Relaxed structures: ZrAuZn4

In ZrAuZn4, one Zr atom in 6 was replaced by Ti, Nb or Hf. All runs used one cell of 36 atoms, in which the atoms and the lattice relaxed.

ZrAuZn4 (P6/mmm), relaxed in PBEsol (our DFT code):
{"group": "P6/mmm", "cell": {"a": 4.267, "c": 5.948}, "sites": [["Au", "1b", 0, 0, 0.5], ["Zn", "4h", "1/3", "2/3", 0.2575], ["Zr", "1a", 0, 0, 0]]}

ZrAuZn4 (P6/mmm), relaxed in BEEF-vdW (VASP):
{"group": "P6/mmm", "cell": {"a": 4.389, "c": 6.066}, "sites": [["Au", "1b", 0, 0, 0.5], ["Zn", "4h", "1/3", "2/3", 0.2497], ["Zr", "1a", 0, 0, 0]]}

ZrAuZn4 (P6/mmm), relaxed in HSE06 (our DFT code):
{"group": "P6/mmm", "cell": {"a": 4.35, "c": 5.978}, "sites": [["Au", "1b", 0, 0, 0.5], ["Zn", "4h", "1/3", "2/3", 0.2547], ["Zr", "1a", 0, 0, 0]]}

Ti substituting for Zr in ZrAuZn4 (P6/mmm), 1 in 6, relaxed in r2SCAN (our DFT code):
{"group": "P6/mmm", "cell": {"a": 7.438, "c": 11.886}, "sites": [["Au", "2e", 0, 0, 0.243], ["Au", "4h", "1/3", "2/3", 0.2475], ["Ti", "1a", 0, 0, 0], ["Zn", "12n", 0, 0.3312, 0.1236], ["Zn", "12n", 0, 0.333, 0.3704], ["Zr", "1b", 0, 0, 0.5], ["Zr", "2c", "1/3", "2/3", 0], ["Zr", "2d", "1/3", "2/3", 0.5]]}

Ti substituting for Zr in ZrAuZn4 (P6/mmm), 1 in 6, relaxed in PBEsol (our DFT code):
{"group": "P6/mmm", "cell": {"a": 7.397, "c": 11.772}, "sites": [["Au", "2e", 0, 0, 0.2436], ["Au", "4h", "1/3", "2/3", 0.2478], ["Ti", "1a", 0, 0, 0], ["Zn", "12n", 0, 0.3314, 0.1242], ["Zn", "12n", 0, 0.333, 0.37], ["Zr", "1b", 0, 0, 0.5], ["Zr", "2c", "1/3", "2/3", 0], ["Zr", "2d", "1/3", "2/3", 0.5]]}

Ti substituting for Zr in ZrAuZn4 (P6/mmm), 1 in 6, relaxed in BEEF-vdW (VASP):
{"group": "P6/mmm", "cell": {"a": 7.596, "c": 12.041}, "sites": [["Au", "2e", 0, 0, 0.2443], ["Au", "4h", "1/3", "2/3", 0.2482], ["Ti", "1a", 0, 0, 0], ["Zn", "12n", 0, 0.3312, 0.1217], ["Zn", "12n", 0, 0.333, 0.3739], ["Zr", "1b", 0, 0, 0.5], ["Zr", "2c", "1/3", "2/3", 0], ["Zr", "2d", "1/3", "2/3", 0.5]]}

Ti substituting for Zr in ZrAuZn4 (P6/mmm), 1 in 6, relaxed in HSE06 (our DFT code):
{"group": "P6/mmm", "cell": {"a": 7.527, "c": 11.864}, "sites": [["Au", "2e", 0, 0, 0.2422], ["Au", "4h", "1/3", "2/3", 0.2473], ["Ti", "1a", 0, 0, 0], ["Zn", "12n", 0, 0.3314, 0.1234], ["Zn", "12n", 0, 0.333, 0.3708], ["Zr", "1b", 0, 0, 0.5], ["Zr", "2c", "1/3", "2/3", 0], ["Zr", "2d", "1/3", "2/3", 0.5]]}

Nb substituting for Zr in ZrAuZn4 (P6/mmm), 1 in 6, relaxed in r2SCAN (our DFT code):
{"group": "P6/mmm", "cell": {"a": 7.42, "c": 11.959}, "sites": [["Au", "2e", 0, 0, 0.2509], ["Au", "4h", "1/3", "2/3", 0.2481], ["Nb", "1a", 0, 0, 0], ["Zn", "12n", 0, 0.3311, 0.1249], ["Zn", "12n", 0, 0.3336, 0.3712], ["Zr", "1b", 0, 0, 0.5], ["Zr", "2c", "1/3", "2/3", 0], ["Zr", "2d", "1/3", "2/3", 0.5]]}

Nb substituting for Zr in ZrAuZn4 (P6/mmm), 1 in 6, relaxed in PBEsol (our DFT code):
{"group": "P6/mmm", "cell": {"a": 7.375, "c": 11.851}, "sites": [["Au", "2e", 0, 0, 0.2502], ["Au", "4h", "1/3", "2/3", 0.2482], ["Nb", "1a", 0, 0, 0], ["Zn", "12n", 0, 0.3314, 0.1258], ["Zn", "12n", 0, 0.3336, 0.3705], ["Zr", "1b", 0, 0, 0.5], ["Zr", "2c", "1/3", "2/3", 0], ["Zr", "2d", "1/3", "2/3", 0.5]]}

Nb substituting for Zr in ZrAuZn4 (P6/mmm), 1 in 6, relaxed in BEEF-vdW (VASP):
{"group": "P6/mmm", "cell": {"a": 7.582, "c": 12.101}, "sites": [["Au", "2e", 0, 0, 0.25], ["Au", "4h", "1/3", "2/3", 0.2487], ["Nb", "1a", 0, 0, 0], ["Zn", "12n", 0, 0.3313, 0.1225], ["Zn", "12n", 0, 0.3334, 0.3747], ["Zr", "1b", 0, 0, 0.5], ["Zr", "2c", "1/3", "2/3", 0], ["Zr", "2d", "1/3", "2/3", 0.5]]}

Nb substituting for Zr in ZrAuZn4 (P6/mmm), 1 in 6, relaxed in HSE06 (our DFT code):
{"group": "P6/mmm", "cell": {"a": 7.511, "c": 11.923}, "sites": [["Au", "2e", 0, 0, 0.2517], ["Au", "4h", "1/3", "2/3", 0.2482], ["Nb", "1a", 0, 0, 0], ["Zn", "12n", 0, 0.3308, 0.1244], ["Zn", "12n", 0, 0.3336, 0.372], ["Zr", "1b", 0, 0, 0.5], ["Zr", "2c", "1/3", "2/3", 0], ["Zr", "2d", "1/3", "2/3", 0.5]]}

Hf substituting for Zr in ZrAuZn4 (P6/mmm), 1 in 6, relaxed in r2SCAN (our DFT code):
{"group": "P6/mmm", "cell": {"a": 7.441, "c": 11.963}, "sites": [["Au", "2e", 0, 0, 0.2471], ["Au", "4h", "1/3", "2/3", 0.2493], ["Hf", "1a", 0, 0, 0], ["Zn", "12n", 0, 0.3332, 0.1265], ["Zn", "12n", 0, 0.3332, 0.3714], ["Zr", "1b", 0, 0, 0.5], ["Zr", "2c", "1/3", "2/3", 0], ["Zr", "2d", "1/3", "2/3", 0.5]]}

Hf substituting for Zr in ZrAuZn4 (P6/mmm), 1 in 6, relaxed in PBEsol (our DFT code):
{"group": "P6/mmm", "cell": {"a": 7.396, "c": 11.857}, "sites": [["Au", "2e", 0, 0, 0.2476], ["Au", "4h", "1/3", "2/3", 0.2494], ["Hf", "1a", 0, 0, 0], ["Zn", "12n", 0, 0.3332, 0.371], ["Zn", "12n", 0, 0.3332, 0.1274], ["Zr", "1b", 0, 0, 0.5], ["Zr", "2c", "1/3", "2/3", 0], ["Zr", "2d", "1/3", "2/3", 0.5]]}

Hf substituting for Zr in ZrAuZn4 (P6/mmm), 1 in 6, relaxed in BEEF-vdW (VASP):
{"group": "P6/mmm", "cell": {"a": 7.605, "c": 12.1}, "sites": [["Au", "2e", 0, 0, 0.2474], ["Au", "4h", "1/3", "2/3", 0.2493], ["Hf", "1a", 0, 0, 0], ["Zn", "12n", 0, 0.3331, 0.1238], ["Zn", "12n", 0, 0.3332, 0.3748], ["Zr", "1b", 0, 0, 0.5], ["Zr", "2c", "1/3", "2/3", 0], ["Zr", "2d", "1/3", "2/3", 0.5]]}

Hf substituting for Zr in ZrAuZn4 (P6/mmm), 1 in 6, relaxed in HSE06 (our DFT code):
{"group": "P6/mmm", "cell": {"a": 7.537, "c": 11.932}, "sites": [["Au", "2e", 0, 0, 0.2472], ["Au", "4h", "1/3", "2/3", 0.2491], ["Hf", "1a", 0, 0, 0], ["Zn", "12n", 0, 0.3332, 0.3722], ["Zn", "12n", 0, 0.3334, 0.1263], ["Zr", "1b", 0, 0, 0.5], ["Zr", "2c", "1/3", "2/3", 0], ["Zr", "2d", "1/3", "2/3", 0.5]]}
